Relaxed structures: VGaO3

Films of VGaO3 were cut with (010) or (110) faces. Each has the bulk's composition, and bare surfaces. Indices refer to the conventional cell of the ordered crystal (Cmcm). The in-plane lattice was held at the bulk's, and all atoms relaxed.

VGaO3 (Cmcm), spin-polarized, not the ground state, relaxed in PBEsol:
{"group": "Cmcm", "cell": {"a": 3.106, "b": 12.082, "c": 5.321}, "sites": [["Ga", "4c", 0, 0.0619, 0.75], ["O", "4c", 0, 0.4778, 0.75], ["O", "8f", 0, 0.1706, 0.5026], ["V", "4c", 0, 0.3112, 0.75]]}

VGaO3 (Cmcm), spin-polarized, not the ground state, relaxed in r2SCAN:
{"group": "Cmcm", "cell": {"a": 3.115, "b": 12.098, "c": 5.359}, "sites": [["Ga", "4c", 0, 0.0622, 0.75], ["O", "4c", 0, 0.4799, 0.75], ["O", "8f", 0, 0.1694, 0.5037], ["V", "4c", 0, 0.3111, 0.75]]}

The (010) surface of VGaO3 (Cmcm), 12.1 Å film, spin-polarized, not the ground state, relaxed in HSE06:
20
Lattice="5.3507 0 0 0 3.11 0 0 0 23.6035" pbc="T T F"
V 1.338 0 6.726
O 0.092 1.555 6.654
O 2.583 1.555 6.654
Ga 4.013 1.555 7.81
O 1.338 0 8.648
O 4.013 0 8.871
Ga 1.338 1.555 9.6
O 2.683 1.555 10.835
O 5.343 1.555 10.835
V 4.013 0 10.985
V 1.338 1.555 12.619
O 0.008 0 12.768
O 2.667 0 12.768
Ga 4.013 0 14.003
O 1.338 1.555 14.732
O 4.013 1.555 14.955
Ga 1.338 0 15.793
O 2.767 0 16.949
O 5.259 0 16.949
V 4.013 1.555 16.878

The (010) surface of VGaO3 (Cmcm), 12.1 Å film, spin-polarized, not the ground state, relaxed in PBEsol:
20
Lattice="5.3215 0 0 0 3.1058 0 0 0 23.6035" pbc="T T F"
V 1.33 0 6.731
O 0.107 1.553 6.66
O 2.554 1.553 6.66
Ga 3.991 1.553 7.822
O 1.33 0 8.635
O 3.991 0 8.908
Ga 1.33 1.553 9.603
O 2.678 1.553 10.849
O 5.305 1.553 10.849
V 3.991 0 10.972
V 1.33 1.553 12.632
O 0.017 0 12.755
O 2.644 0 12.755
Ga 3.991 0 14
O 1.33 1.553 14.696
O 3.991 1.553 14.969
Ga 1.33 0 15.782
O 2.767 0 16.943
O 5.215 0 16.943
V 3.991 1.553 16.873

The (010) surface of VGaO3 (Cmcm), 12.1 Å film, spin-polarized, not the ground state, relaxed in r2SCAN:
20
Lattice="5.3584 0 0 0 3.1145 0 0 0 23.6035" pbc="T T F"
O 0.097 1.557 6.669
O 2.583 1.557 6.669
V 1.34 0 6.756
Ga 4.019 1.557 7.804
O 1.34 0 8.648
O 4.019 0 8.886
Ga 1.34 1.557 9.607
O 2.685 1.557 10.837
O 5.352 1.557 10.837
V 4.019 0 10.982
V 1.34 1.557 12.621
O 0.006 0 12.766
O 2.673 0 12.766
Ga 4.019 0 13.996
O 1.34 1.557 14.717
O 4.019 1.557 14.956
Ga 1.34 0 15.8
V 4.019 1.557 16.848
O 2.776 0 16.935
O 5.262 0 16.935

The (110) surface of VGaO3 (Cmcm), 9.0 Å film, spin-polarized, not the ground state, relaxed in HSE06:
30
Lattice="5.3507 0 0 0 6.2488 0 0 0 21.6508" pbc="T T F"
Ga 1.338 0.582 6.038
O 0.065 2.231 6.944
O 2.61 2.231 6.944
V 1.338 3.384 7.512
O 1.338 5.34 7.706
O 4.013 0.041 7.991
V 4.013 1.735 8.226
O 2.707 3.491 8.934
O 5.319 3.491 8.934
Ga 4.013 4.79 9.133
Ga 1.338 6.149 9.406
O 0.048 1.208 9.782
O 2.628 1.208 9.782
V 1.338 2.861 10.355
O 1.338 4.845 10.766
O 4.013 5.329 10.885
V 4.013 1.065 11.296
O 2.723 2.718 11.868
O 5.303 2.718 11.868
Ga 4.013 4.025 12.245
Ga 1.338 5.385 12.518
O 0.031 0.435 12.717
O 2.644 0.435 12.717
V 1.338 2.191 13.425
O 1.338 3.885 13.659
O 4.013 4.834 13.945
V 4.013 0.542 14.139
O 2.741 1.695 14.706
O 5.286 1.695 14.706
Ga 4.013 3.344 15.612

The (110) surface of VGaO3 (Cmcm), 9.0 Å film, spin-polarized, not the ground state, relaxed in PBEsol:
30
Lattice="5.3215 0 0 0 6.2377 0 0 0 21.6508" pbc="T T F"
Ga 1.33 0.539 6.106
O 0.052 2.133 7.016
O 2.609 2.133 7.016
V 1.33 3.368 7.626
O 1.33 5.311 7.731
O 3.991 0.005 8
V 3.991 1.756 8.19
O 2.727 3.439 8.99
O 5.255 3.439 8.99
Ga 3.991 4.81 9.152
Ga 1.33 6.119 9.418
O 0.058 1.202 9.858
O 2.602 1.202 9.858
V 1.33 2.823 10.327
O 1.33 4.768 10.743
O 3.991 5.388 10.908
V 3.991 1.096 11.324
O 2.719 2.717 11.793
O 5.263 2.717 11.793
Ga 3.991 4.038 12.232
Ga 1.33 5.347 12.499
O 0.066 0.48 12.661
O 2.594 0.48 12.661
V 1.33 2.163 13.461
O 1.33 3.914 13.651
O 3.991 4.846 13.92
V 3.991 0.551 14.025
O 2.713 1.785 14.635
O 5.269 1.785 14.635
Ga 3.991 3.38 15.545

The (110) surface of VGaO3 (Cmcm), 9.0 Å film, spin-polarized, not the ground state, relaxed in r2SCAN:
30
Lattice="5.3584 0 0 0 6.2463 0 0 0 21.6508" pbc="T T F"
Ga 1.34 0.544 6.118
O 0.066 2.123 6.992
O 2.613 2.123 6.992
V 1.34 3.382 7.574
O 1.34 5.361 7.73
O 4.019 6.232 7.998
V 4.019 1.728 8.186
O 2.731 3.468 8.957
O 5.307 3.468 8.957
Ga 4.019 4.793 9.148
Ga 1.34 6.143 9.422
O 0.055 1.2 9.832
O 2.624 1.2 9.832
V 1.34 2.841 10.331
O 1.34 4.817 10.753
O 4.019 5.354 10.897
V 4.019 1.083 11.32
O 2.734 2.725 11.818
O 5.304 2.725 11.818
Ga 4.019 4.028 12.228
Ga 1.34 5.377 12.503
O 0.052 0.457 12.694
O 2.628 0.457 12.694
V 1.34 2.196 13.465
O 1.34 3.938 13.653
O 4.019 4.81 13.921
V 4.019 0.542 14.076
O 2.746 1.802 14.658
O 5.292 1.802 14.658
Ga 4.019 3.38 15.533
